Monoclinic PtSn3S6Se2 from first principles

This crystal was modelled from TiSn3S6Se2 (C2; itself made from SnS2 by substitution) by replacing Ti by Pt.

VASP relaxed the cell in PBEsol, with PBE PAW potentials (S, Se, Sn_d, Pt), a 500 eV cutoff, Gaussian smearing of 0.1 eV. That geometry also served for the hybrid HSE06 (VASP). A copy was also relaxed with the machine-learned potential SevenNet-l3i5.

Computing times, on virtual CPUs of a shared Intel Xeon server
Method | k-points | One run
PBEsol (VASP) | 6×6×6 | 1.9 min on 8 CPUs
r2SCAN (VASP) | 6×6×6 | 5.8 min on 4 CPUs
HSE06 (VASP) | 3×3×3 | 8 min on 16 CPUs
SevenNet-l3i5 | n/a | under 1 s on 1 CPU
One run is the wall time to compute the 12-atom cell from scratch, at fixed geometry with those k-points, plus any analysis of its bands, orbitals and charges, which differs between methods.

Spin-orbit coupling is left out of the properties listed below, though the crystal holds Pt. The formation energy's elemental references include the S8 molecule.

Band gap (eV): PBEsol gives 0.80, HSE06 gives 1.68
Formation energy (eV/atom): PBEsol gives −0.424, SevenNet-l3i5 gives −0.351
Volume per atom (Å³): PBEsol gives 23.24, SevenNet-l3i5 gives 24.17
Bulk modulus (GPa): SevenNet-l3i5 gives 34
Harmonic-mean hole mass (m_e): PBEsol gives 0.91

In PBEsol the gap is nearly direct; the valence edge is mainly S p.

At 0 K, SevenNet-l3i5 finds no imaginary vibration at the zone centre.

data_PtSn3S6Se2
_symmetry_space_group_name_H-M 'C2'
_symmetry_Int_Tables_number 5
_cell_length_a 12.61
_cell_length_b 7.309
_cell_length_c 7.35
_cell_angle_alpha 90
_cell_angle_beta 124.58
_cell_angle_gamma 90
loop_
_atom_site_label
_atom_site_fract_x
_atom_site_fract_y
_atom_site_fract_z
S1 0.2511 0.1201 0.2496
S2 0.2292 0.6237 0.2238
S3 0.0006 0.3917 0.7683
Pt1 0 0.6233 0
Se1 0.0063 0.8707 0.2402
Sn1 0 0.6194 0.5
Sn2 0.2523 0.8724 0.0001

Pt has 4 S at 2.38 to 2.40 and 2 Se at 2.50 Å.